Crystal record: NbRuCu2 (P4/mmm)

NbRuCu2 was derived from NbRuIr2 (P4/mmm) by replacing Ir by Cu.

How was it computed?
The geometry is from r2SCAN (our DFT code, 500 eV cutoff) under symmetry constraints. Values from PBEsol (our DFT code) follow a separate relaxation.

Computing times, on virtual CPUs of a shared AMD EPYC server
Method | k-points | One run
r2SCAN (our DFT code) | 10×10×10 | 36 s on 1 CPU
PBEsol (our DFT code) | 10×10×10 | 17 s on 1 CPU
SCAN (VASP) | 10×10×10 | not given
HISS+SOC (our DFT code) | 8×8×8 | 96 s on 12 CPUs
HSE06 (our DFT code) | 8×8×8 | 29 s on 4 CPUs
One run is the wall time to compute the 4-atom cell from scratch, at fixed geometry with those k-points, plus any analysis of its bands, orbitals and charges, which differs between methods.

The plasma energy is the unscreened one, from the bands' slopes on the Fermi surface, which was sampled on a fine grid of its own, and not on the k-mesh. It is not the plasmon's energy, which is shifted by transitions between bands. Among metals that have been measured, Drude fits to optical data mostly come within 10% of such values for simple and noble metals. They are up to about 40% lower for transition metals and their compounds, and lower still for strongly correlated ones. The mean over directions is a root mean square. The resistivity is only the part that phonons cause in a perfect, ordered crystal, by the Boltzmann equation with harmonic phonons and no thermal expansion. In tests, half of 74 compounds measured 1.1 to 2 times r2SCAN's value, or 1.2 to 2.1 times PBEsol's, in part from their defects. A quarter measured more, carbides often several times as much, and a few about a third less than was computed. The mean over directions is the inverse of the mean conductivity, and is near a polycrystal's value.

What does the calculation predict?
Property | r2SCAN | PBEsol
Formation energy (eV/atom) | −0.019 | −0.003
Volume per atom (Å³) | 13.62 | 13.40
Resistivity from phonons at 300 K (mean over directions), in μΩ cm | n/a | 23.0
Drude plasma energy (mean over directions), in eV | 4.97 | 4.90

It has no band gap in r2SCAN. It has none in HISS+SOC or HSE06 either.

What is known of its stability?
At 0 K, PBEsol finds no imaginary vibration in a supercell of 192 atoms, though the machine-learned potential PET-MAD-S 1.6 finds it unstable, with imaginary vibration in a supercell of 32 atoms (down to 75i cm⁻¹).

Where are the atoms?
Tetragonal, P4/mmm (No. 123), with a = 3.636 Å, c = 4.121 Å
Nb 1a (0, 0, 0)
Ru 1c (1/2, 1/2, 0)
Cu 2e (0, 1/2, 1/2)